Relaxed structures: Hf3Zr3IrSb2

In Hf3Zr3IrSb2, one Zr atom in 9 was replaced by Mn or Mo. All runs used one cell of 27 atoms, in which the atoms and the lattice relaxed.

Hf3Zr3IrSb2 (P31m), relaxed in HSE06:
{"group": "P31m", "cell": {"a": 7.813, "c": 3.642}, "sites": [["Hf", "3c", 0, 0.7533, 0.0002], ["Ir", "1a", 0, 0, 0.5004], ["Sb", "2b", "1/3", "2/3", 0.9999], ["Zr", "3c", 0, 0.4036, 0.4998]]}

Mn substituting for Zr in Hf3Zr3IrSb2 (P31m), 1 in 9, spin-polarized, relaxed in r2SCAN:
27
Lattice="-3.8722 6.7068 3.6589 -3.9559 -6.7547 3.6581 7.8278 0.0486 3.6581" pbc="T T T"
Zr -1.624 -2.718 1.83
Zr 3.166 0.047 1.83
Ir -0.033 0.058 1.812
Mn -1.469 2.544 1.828
Hf 0.958 -1.659 3.608
Hf -1.944 -0.011 3.632
Hf 0.981 1.678 3.632
Hf -2.969 -5.075 3.667
Sb -0.031 -4.478 3.655
Sb -3.936 -2.27 3.687
Sb 3.894 -2.212 3.655
Hf 5.88 0.034 3.667
Sb 3.934 2.273 3.687
Hf -2.901 5.025 3.673
Zr 2.294 -3.974 5.456
Zr -1.557 -2.7 5.493
Zr -4.667 0.013 5.483
Ir 0.005 -0.008 5.46
Zr 3.117 -0.002 5.493
Zr -1.567 2.715 5.516
Zr 2.322 4.048 5.483
Sb -3.927 -2.257 7.293
Hf -1.908 -0.008 7.332
Hf 0.961 1.649 7.332
Sb 3.918 2.272 7.293
Hf 0.955 -1.653 7.356
Ir 0.016 -0.028 9.19

Mn substituting for Zr in Hf3Zr3IrSb2 (P31m), 1 in 9, spin-polarized, relaxed in PBEsol:
27
Lattice="-3.858 6.6823 3.5937 -3.9057 -6.7095 3.5931 7.7635 0.0277 3.5931" pbc="T T T"
Zr -1.604 -2.703 1.797
Ir -0.017 0.03 1.771
Zr 3.143 0.038 1.797
Mn -1.45 2.511 1.807
Hf -2.926 -5.018 3.61
Sb -0.01 -4.448 3.591
Sb -3.902 -2.254 3.645
Sb 3.857 -2.215 3.591
Hf 0.961 -1.664 3.554
Hf -1.939 0.002 3.561
Hf 5.809 0.025 3.61
Hf 0.968 1.68 3.561
Sb 3.903 2.253 3.645
Hf -2.882 4.992 3.58
Zr 2.289 -3.965 5.39
Zr -1.528 -2.684 5.405
Zr -4.625 0.045 5.376
Ir 0.008 -0.014 5.372
Zr 3.089 -0.019 5.405
Zr -1.559 2.7 5.384
Zr 2.273 4.028 5.376
Sb -3.907 -2.24 7.139
Sb 3.894 2.264 7.139
Hf 0.963 -1.669 7.242
Hf -1.918 0 7.197
Hf 0.959 1.661 7.197
Ir 0.006 -0.01 9.025

Mn substituting for Zr in Hf3Zr3IrSb2 (P31m), 1 in 9, spin-polarized, relaxed in HSE06:
27
Lattice="-3.8598 6.6853 3.651 -3.9844 -6.7568 3.65 7.8437 0.0722 3.65" pbc="T T T"
Zr -1.629 -2.716 1.826
Ir -0.045 0.078 1.813
Zr 3.166 0.053 1.826
Mn -1.48 2.564 1.822
Sb -0.059 -4.483 3.646
Sb 3.912 -2.19 3.646
Hf 0.954 -1.653 3.598
Hf -1.959 -0.026 3.618
Hf 1.002 1.684 3.618
Hf -2.988 -5.082 3.656
Sb -3.942 -2.275 3.663
Hf 5.896 0.047 3.656
Sb 3.942 2.277 3.663
Hf -2.887 5.001 3.691
Zr 2.287 -3.961 5.395
Ir -0.012 0.021 5.429
Zr -1.567 -2.692 5.475
Zr -4.687 -0.022 5.477
Zr 3.115 0.011 5.475
Zr 2.362 4.048 5.477
Zr -1.562 2.706 5.564
Sb -3.922 -2.261 7.296
Hf 0.947 -1.641 7.314
Hf -1.902 -0.018 7.321
Hf 0.967 1.638 7.321
Sb 3.919 2.266 7.296
Ir 0.028 -0.049 9.181

Mo substituting for Zr in Hf3Zr3IrSb2 (P31m), 1 in 9, relaxed in r2SCAN:
27
Lattice="-3.8959 6.7478 3.6332 -3.891 -6.7439 3.6312 7.7859 -0.0023 3.6312" pbc="T T T"
Zr -1.583 -2.742 1.819
Ir 0.014 -0.025 1.78
Zr 3.167 0 1.819
Mo -1.598 2.768 1.813
Sb 0.009 -4.493 3.634
Sb 3.886 -2.254 3.634
Hf 0.967 -1.674 3.602
Hf -1.918 0.014 3.581
Hf 0.947 1.668 3.581
Hf -2.912 5.044 3.598
Hf -2.934 -5.047 3.669
Sb -3.909 -2.262 3.661
Hf 5.838 0.017 3.669
Sb 3.913 2.254 3.661
Zr 2.315 -4.009 5.439
Zr -4.617 0.025 5.429
Ir 0.005 -0.009 5.426
Zr 2.287 4.01 5.429
Zr -1.545 -2.707 5.464
Zr 3.117 -0.016 5.464
Zr -1.568 2.716 5.46
Sb -3.91 -2.265 7.232
Sb 3.916 2.254 7.232
Hf 0.966 -1.672 7.328
Hf -1.911 0.001 7.278
Hf 0.955 1.656 7.278
Ir -0.013 0.022 9.136

Mo substituting for Zr in Hf3Zr3IrSb2 (P31m), 1 in 9, relaxed in PBEsol:
27
Lattice="-3.8743 6.7105 3.5863 -3.8547 -6.6979 3.584 7.7279 -0.0107 3.584" pbc="T T T"
Zr -1.566 -2.72 1.793
Ir 0.013 -0.023 1.765
Zr 3.139 -0.004 1.793
Mo -1.577 2.732 1.789
Hf -1.92 0.018 3.543
Hf 0.944 1.672 3.543
Hf -2.902 -5.002 3.619
Sb 0.016 -4.463 3.587
Sb -3.876 -2.245 3.62
Sb 3.858 -2.245 3.587
Hf 0.969 -1.678 3.56
Hf 5.783 0.012 3.619
Sb 3.882 2.234 3.62
Hf -2.894 5.013 3.553
Zr 2.306 -3.993 5.382
Zr -1.526 -2.691 5.394
Zr -4.588 0.037 5.359
Ir 0.008 -0.013 5.359
Zr 3.094 -0.024 5.394
Zr -1.559 2.7 5.376
Zr 2.262 3.991 5.359
Sb -3.883 -2.245 7.132
Sb 3.886 2.24 7.132
Hf 0.968 -1.676 7.226
Hf -1.916 0.005 7.178
Hf 0.953 1.662 7.178
Ir -0.011 0.019 9.007

Mo substituting for Zr in Hf3Zr3IrSb2 (P31m), 1 in 9, relaxed in HSE06:
27
Lattice="-3.8884 6.7349 3.6194 -3.8947 -6.7375 3.6174 7.7822 0.0042 3.6174" pbc="T T T"
Zr -1.582 -2.739 1.816
Ir 0.011 -0.02 1.761
Zr 3.163 0.001 1.816
Mo -1.604 2.779 1.807
Sb 0 -4.489 3.62
Sb -3.909 -2.263 3.643
Sb 3.887 -2.244 3.62
Hf 0.962 -1.666 3.579
Hf -1.912 0.007 3.564
Hf 0.95 1.659 3.564
Sb 3.914 2.254 3.643
Hf -2.902 5.027 3.583
Hf -2.933 -5.041 3.651
Hf 5.832 0.019 3.651
Zr 2.307 -3.996 5.39
Zr -1.544 -2.697 5.443
Zr -4.615 0.018 5.404
Ir 0.004 -0.007 5.406
Zr 3.107 -0.011 5.443
Zr 2.292 4.005 5.404
Zr -1.564 2.708 5.472
Sb -3.907 -2.269 7.207
Sb 3.918 2.249 7.207
Hf 0.964 -1.669 7.307
Hf -1.908 -0.004 7.258
Hf 0.958 1.651 7.258
Ir -0.013 0.022 9.112
